Relaxed structures: La5Ag4Al

In La5Ag4Al, one Al atom in 4 was replaced by Si or Tl. All runs used one cell of 40 atoms, in which the atoms and the lattice relaxed.

La5Ag4Al (P4/mmm), relaxed in r2SCAN+D4:
{"group": "P4/mmm", "cell": {"a": 3.777, "c": 19.21}, "sites": [["Ag", "2h", 0.5, 0.5, 0.0991], ["Ag", "2h", 0.5, 0.5, 0.2999], ["Al", "1d", 0.5, 0.5, 0.5], ["La", "1a", 0, 0, 0], ["La", "2g", 0, 0, 0.1997], ["La", "2g", 0, 0, 0.4009]]}

La5Ag4Al (P4/mmm), relaxed in HSE06:
{"group": "P4/mmm", "cell": {"a": 3.817, "c": 19.326}, "sites": [["Ag", "2h", 0.5, 0.5, 0.0993], ["Ag", "2h", 0.5, 0.5, 0.301], ["Al", "1d", 0.5, 0.5, 0.5], ["La", "1a", 0, 0, 0], ["La", "2g", 0, 0, 0.2003], ["La", "2g", 0, 0, 0.4023]]}

Si substituting for Al in La5Ag4Al (P4/mmm), 1 in 4, relaxed in r2SCAN:
{"group": "I4/mmm", "cell": {"a": 7.575, "c": 38.443}, "sites": [["Ag", "4e", 0, 0, 0.0946], ["Ag", "4e", 0, 0, 0.2016], ["Ag", "4e", 0, 0, 0.3026], ["Ag", "4e", 0, 0, 0.3928], ["Ag", "8g", 0, 0.5, 0.0996], ["Ag", "8g", 0, 0.5, 0.2003], ["Al", "2a", 0, 0, 0], ["Al", "4c", 0, 0.5, 0], ["La", "8f", 0.25, 0.25, 0.25], ["La", "16m", 0.2414, 0.2414, 0.4513], ["La", "16m", 0.2447, 0.2447, 0.1496], ["Si", "2b", 0, 0, 0.5]]}

Si substituting for Al in La5Ag4Al (P4/mmm), 1 in 4, relaxed in PBEsol:
{"group": "I4/mmm", "cell": {"a": 7.448, "c": 37.784}, "sites": [["Ag", "4e", 0, 0, 0.0932], ["Ag", "4e", 0, 0, 0.2021], ["Ag", "4e", 0, 0, 0.3032], ["Ag", "4e", 0, 0, 0.3923], ["Ag", "8g", 0, 0.5, 0.0994], ["Ag", "8g", 0, 0.5, 0.2001], ["Al", "2a", 0, 0, 0], ["Al", "4c", 0, 0.5, 0], ["La", "8f", 0.25, 0.25, 0.25], ["La", "16m", 0.2401, 0.2401, 0.451], ["La", "16m", 0.2425, 0.2425, 0.1495], ["Si", "2b", 0, 0, 0.5]]}

Si substituting for Al in La5Ag4Al (P4/mmm), 1 in 4, relaxed in r2SCAN+D4:
{"group": "I4/mmm", "cell": {"a": 7.544, "c": 38.295}, "sites": [["Ag", "4e", 0, 0, 0.0943], ["Ag", "4e", 0, 0, 0.2018], ["Ag", "4e", 0, 0, 0.3028], ["Ag", "4e", 0, 0, 0.3926], ["Ag", "8g", 0, 0.5, 0.0995], ["Ag", "8g", 0, 0.5, 0.2003], ["Al", "2a", 0, 0, 0], ["Al", "4c", 0, 0.5, 0], ["La", "8f", 0.25, 0.25, 0.25], ["La", "16m", 0.2412, 0.2412, 0.4512], ["La", "16m", 0.2441, 0.2441, 0.1496], ["Si", "2b", 0, 0, 0.5]]}

Si substituting for Al in La5Ag4Al (P4/mmm), 1 in 4, relaxed in HSE06:
{"group": "I4/mmm", "cell": {"a": 7.611, "c": 38.662}, "sites": [["Ag", "4e", 0, 0, 0.0948], ["Ag", "4e", 0, 0, 0.2011], ["Ag", "4e", 0, 0, 0.3024], ["Ag", "4e", 0, 0, 0.3938], ["Ag", "8g", 0, 0.5, 0.0992], ["Ag", "8g", 0, 0.5, 0.2001], ["Al", "2a", 0, 0, 0], ["Al", "4c", 0, 0.5, 0], ["La", "8f", 0.25, 0.25, 0.25], ["La", "16m", 0.2422, 0.2422, 0.452], ["La", "16m", 0.2464, 0.2464, 0.1494], ["Si", "2b", 0, 0, 0.5]]}

Tl substituting for Al in La5Ag4Al (P4/mmm), 1 in 4, relaxed in r2SCAN:
{"group": "I4/mmm", "cell": {"a": 7.597, "c": 38.704}, "sites": [["Ag", "4e", 0, 0, 0.105], ["Ag", "4e", 0, 0, 0.1992], ["Ag", "4e", 0, 0, 0.2985], ["Ag", "4e", 0, 0, 0.4011], ["Ag", "8g", 0, 0.5, 0.101], ["Ag", "8g", 0, 0.5, 0.2008], ["Al", "2a", 0, 0, 0], ["Al", "4c", 0, 0.5, 0], ["La", "8f", 0.25, 0.25, 0.25], ["La", "16m", 0.2425, 0.2425, 0.0508], ["La", "16m", 0.2472, 0.2472, 0.3494], ["Tl", "2b", 0, 0, 0.5]]}

Tl substituting for Al in La5Ag4Al (P4/mmm), 1 in 4, relaxed in PBEsol:
{"group": "I4/mmm", "cell": {"a": 7.477, "c": 37.986}, "sites": [["Ag", "4e", 0, 0, 0.1058], ["Ag", "4e", 0, 0, 0.1986], ["Ag", "4e", 0, 0, 0.2981], ["Ag", "4e", 0, 0, 0.4024], ["Ag", "8g", 0, 0.5, 0.1008], ["Ag", "8g", 0, 0.5, 0.2007], ["Al", "2a", 0, 0, 0], ["Al", "4c", 0, 0.5, 0], ["La", "8f", 0.25, 0.25, 0.25], ["La", "16m", 0.2419, 0.2419, 0.051], ["La", "16m", 0.2456, 0.2456, 0.3495], ["Tl", "2b", 0, 0, 0.5]]}

Tl substituting for Al in La5Ag4Al (P4/mmm), 1 in 4, relaxed in r2SCAN+D4:
{"group": "I4/mmm", "cell": {"a": 7.563, "c": 38.573}, "sites": [["Ag", "4e", 0, 0, 0.1054], ["Ag", "4e", 0, 0, 0.199], ["Ag", "4e", 0, 0, 0.2984], ["Ag", "4e", 0, 0, 0.4014], ["Ag", "8g", 0, 0.5, 0.101], ["Ag", "8g", 0, 0.5, 0.2008], ["Al", "2a", 0, 0, 0], ["Al", "4c", 0, 0.5, 0], ["La", "8f", 0.25, 0.25, 0.25], ["La", "16m", 0.2421, 0.2421, 0.0508], ["La", "16m", 0.2467, 0.2467, 0.3494], ["Tl", "2b", 0, 0, 0.5]]}

Tl substituting for Al in La5Ag4Al (P4/mmm), 1 in 4, relaxed in HSE06:
{"group": "I4/mmm", "cell": {"a": 7.645, "c": 38.828}, "sites": [["Ag", "4e", 0, 0, 0.1037], ["Ag", "4e", 0, 0, 0.1994], ["Ag", "4e", 0, 0, 0.2989], ["Ag", "4e", 0, 0, 0.4011], ["Ag", "8g", 0, 0.5, 0.1004], ["Ag", "8g", 0, 0.5, 0.2007], ["Al", "2a", 0, 0, 0], ["Al", "4c", 0, 0.5, 0], ["La", "8f", 0.25, 0.25, 0.25], ["La", "16m", 0.2433, 0.2433, 0.0501], ["La", "16m", 0.2484, 0.2484, 0.3497], ["Tl", "2b", 0, 0, 0.5]]}
